Relaxed structures: Sc2CoAs

In Sc2CoAs, one As atom in 6 was replaced by P or Zn. All runs used one cell of 24 atoms, in which the atoms and the lattice relaxed.

Sc2CoAs (Amm2), relaxed in N12 (VASP):
{"group": "Amm2", "cell": {"a": 3.836, "b": 3.532, "c": 9.79}, "sites": [["As", "2b", 0.5, 0, 0.4267], ["Co", "2a", 0, 0, 0.2762], ["Sc", "2a", 0, 0, 0.9991], ["Sc", "2b", 0.5, 0, 0.7128]]}

P substituting for As in Sc2CoAs (Amm2), 1 in 6, relaxed in r2SCAN (our DFT code):
{"group": "Imm2", "cell": {"a": 7.727, "b": 10.789, "c": 9.89}, "sites": [["As", "2a", 0, 0, 0.6775], ["As", "4d", 0, 0.166, 0.1788], ["As", "4d", 0, 0.3324, 0.679], ["Co", "4c", 0.244, 0.5, 0.028], ["Co", "8e", 0.2495, 0.3349, 0.5222], ["P", "2b", 0, 0.5, 0.1726], ["Sc", "2a", 0, 0, 0.9629], ["Sc", "2b", 0, 0.5, 0.4613], ["Sc", "4c", 0.2483, 0.5, 0.7505], ["Sc", "4d", 0, 0.1674, 0.4646], ["Sc", "4d", 0, 0.333, 0.9649], ["Sc", "8e", 0.2457, 0.3358, 0.2486]]}

P substituting for As in Sc2CoAs (Amm2), 1 in 6, relaxed in PBEsol (our DFT code):
{"group": "Imm2", "cell": {"a": 7.67, "b": 10.681, "c": 9.79}, "sites": [["As", "2a", 0, 0, 0.6775], ["As", "4d", 0, 0.1659, 0.1786], ["As", "4d", 0, 0.3321, 0.6787], ["Co", "4c", 0.2441, 0.5, 0.0288], ["Co", "8e", 0.2495, 0.3348, 0.5234], ["P", "2b", 0, 0.5, 0.1725], ["Sc", "2a", 0, 0, 0.9624], ["Sc", "2b", 0, 0.5, 0.4606], ["Sc", "4c", 0.2482, 0.5, 0.7501], ["Sc", "4d", 0, 0.1671, 0.464], ["Sc", "4d", 0, 0.3331, 0.9646], ["Sc", "8e", 0.2455, 0.3358, 0.2481]]}

P substituting for As in Sc2CoAs (Amm2), 1 in 6, relaxed in N12 (VASP):
{"group": "Imm2", "cell": {"a": 7.632, "b": 10.587, "c": 9.759}, "sites": [["As", "2b", 0, 0.5, 0.1766], ["As", "4d", 0, 0.1684, 0.1774], ["As", "4d", 0, 0.3342, 0.677], ["Co", "4c", 0.2446, 0, 0.5305], ["Co", "8e", 0.2495, 0.1656, 0.0258], ["P", "2a", 0, 0, 0.6724], ["Sc", "2a", 0, 0, 0.9603], ["Sc", "2b", 0, 0.5, 0.4616], ["Sc", "4c", 0.2478, 0, 0.2494], ["Sc", "4d", 0, 0.1662, 0.4643], ["Sc", "4d", 0, 0.3337, 0.9633], ["Sc", "8e", 0.2448, 0.1639, 0.7477]]}

P substituting for As in Sc2CoAs (Amm2), 1 in 6, relaxed in r2SCAN+rVV10 (our DFT code):
{"group": "Imm2", "cell": {"a": 7.714, "b": 10.734, "c": 9.863}, "sites": [["As", "2a", 0, 0, 0.6778], ["As", "4d", 0, 0.166, 0.1789], ["As", "4d", 0, 0.3323, 0.679], ["Co", "4c", 0.2442, 0.5, 0.0277], ["Co", "8e", 0.2496, 0.3347, 0.522], ["P", "2b", 0, 0.5, 0.1729], ["Sc", "2a", 0, 0, 0.9628], ["Sc", "2b", 0, 0.5, 0.4612], ["Sc", "4c", 0.2483, 0.5, 0.7507], ["Sc", "4d", 0, 0.1672, 0.4644], ["Sc", "4d", 0, 0.333, 0.9647], ["Sc", "8e", 0.2458, 0.3357, 0.2488]]}

P substituting for As in Sc2CoAs (Amm2), 1 in 6, relaxed in HSE06 (our DFT code):
{"group": "Imm2", "cell": {"a": 7.903, "b": 10.5, "c": 9.867}, "sites": [["As", "2a", 0, 0, 0.679], ["As", "4d", 0, 0.1661, 0.1792], ["As", "4d", 0, 0.3324, 0.6798], ["Co", "4c", 0.246, 0.5, 0.0248], ["Co", "8e", 0.2495, 0.3345, 0.5205], ["P", "2b", 0, 0.5, 0.1747], ["Sc", "2a", 0, 0, 0.9626], ["Sc", "2b", 0, 0.5, 0.4616], ["Sc", "4c", 0.2482, 0.5, 0.7515], ["Sc", "4d", 0, 0.1669, 0.4643], ["Sc", "4d", 0, 0.3343, 0.9647], ["Sc", "8e", 0.246, 0.3355, 0.2501]]}

Zn substituting for As in Sc2CoAs (Amm2), 1 in 6, relaxed in r2SCAN (our DFT code):
{"group": "Imm2", "cell": {"a": 7.827, "b": 10.713, "c": 9.938}, "sites": [["As", "2a", 0, 0, 0.6763], ["As", "4d", 0, 0.1721, 0.1793], ["As", "4d", 0, 0.3359, 0.6798], ["Co", "4c", 0.2463, 0, 0.5253], ["Co", "8e", 0.2499, 0.167, 0.0222], ["Sc", "2a", 0, 0, 0.9665], ["Sc", "2b", 0, 0.5, 0.4658], ["Sc", "4c", 0.2476, 0, 0.2506], ["Sc", "4d", 0, 0.1761, 0.463], ["Sc", "4d", 0, 0.3322, 0.9609], ["Sc", "8e", 0.2421, 0.167, 0.7511], ["Zn", "2b", 0, 0.5, 0.1693]]}

Zn substituting for As in Sc2CoAs (Amm2), 1 in 6, relaxed in PBEsol (our DFT code):
{"group": "Imm2", "cell": {"a": 7.77, "b": 10.608, "c": 9.835}, "sites": [["As", "2a", 0, 0, 0.6767], ["As", "4d", 0, 0.1715, 0.1787], ["As", "4d", 0, 0.3358, 0.6792], ["Co", "4c", 0.2462, 0, 0.5251], ["Co", "8e", 0.2499, 0.167, 0.024], ["Sc", "2a", 0, 0, 0.9659], ["Sc", "2b", 0, 0.5, 0.4652], ["Sc", "4c", 0.2479, 0, 0.2499], ["Sc", "4d", 0, 0.1741, 0.4627], ["Sc", "4d", 0, 0.3327, 0.9605], ["Sc", "8e", 0.2425, 0.1677, 0.7503], ["Zn", "2b", 0, 0.5, 0.1715]]}

Zn substituting for As in Sc2CoAs (Amm2), 1 in 6, relaxed in N12 (VASP):
{"group": "Imm2", "cell": {"a": 7.742, "b": 10.527, "c": 9.819}, "sites": [["As", "2b", 0, 0.5, 0.1762], ["As", "4d", 0, 0.1634, 0.1774], ["As", "4d", 0, 0.3281, 0.6777], ["Co", "4c", 0.2444, 0.5, 0.0254], ["Co", "8e", 0.2495, 0.3325, 0.5267], ["Sc", "2a", 0, 0, 0.9652], ["Sc", "2b", 0, 0.5, 0.4666], ["Sc", "4c", 0.2472, 0.5, 0.7492], ["Sc", "4d", 0, 0.1681, 0.459], ["Sc", "4d", 0, 0.3268, 0.9627], ["Sc", "8e", 0.2412, 0.3313, 0.25], ["Zn", "2a", 0, 0, 0.6711]]}

Zn substituting for As in Sc2CoAs (Amm2), 1 in 6, relaxed in r2SCAN+rVV10 (our DFT code):
{"group": "Imm2", "cell": {"a": 7.814, "b": 10.661, "c": 9.909}, "sites": [["As", "2a", 0, 0, 0.6766], ["As", "4d", 0, 0.1722, 0.1793], ["As", "4d", 0, 0.3358, 0.6798], ["Co", "4c", 0.2462, 0, 0.525], ["Co", "8e", 0.2499, 0.167, 0.0222], ["Sc", "2a", 0, 0, 0.9663], ["Sc", "2b", 0, 0.5, 0.4655], ["Sc", "4c", 0.2475, 0, 0.2508], ["Sc", "4d", 0, 0.1757, 0.4628], ["Sc", "4d", 0, 0.3326, 0.9606], ["Sc", "8e", 0.2422, 0.1669, 0.7513], ["Zn", "2b", 0, 0.5, 0.1697]]}

Zn substituting for As in Sc2CoAs (Amm2), 1 in 6, relaxed in HSE06 (our DFT code):
{"group": "Imm2", "cell": {"a": 7.915, "b": 10.518, "c": 9.948}, "sites": [["As", "2b", 0, 0.5, 0.1762], ["As", "4d", 0, 0.1642, 0.1797], ["As", "4d", 0, 0.3254, 0.6794], ["Co", "4c", 0.244, 0.5, 0.021], ["Co", "8e", 0.2497, 0.3322, 0.5227], ["Sc", "2a", 0, 0, 0.9665], ["Sc", "2b", 0, 0.5, 0.4676], ["Sc", "4c", 0.2461, 0.5, 0.7509], ["Sc", "4d", 0, 0.1656, 0.4596], ["Sc", "4d", 0, 0.3238, 0.9622], ["Sc", "8e", 0.2404, 0.3335, 0.2525], ["Zn", "2a", 0, 0, 0.6721]]}
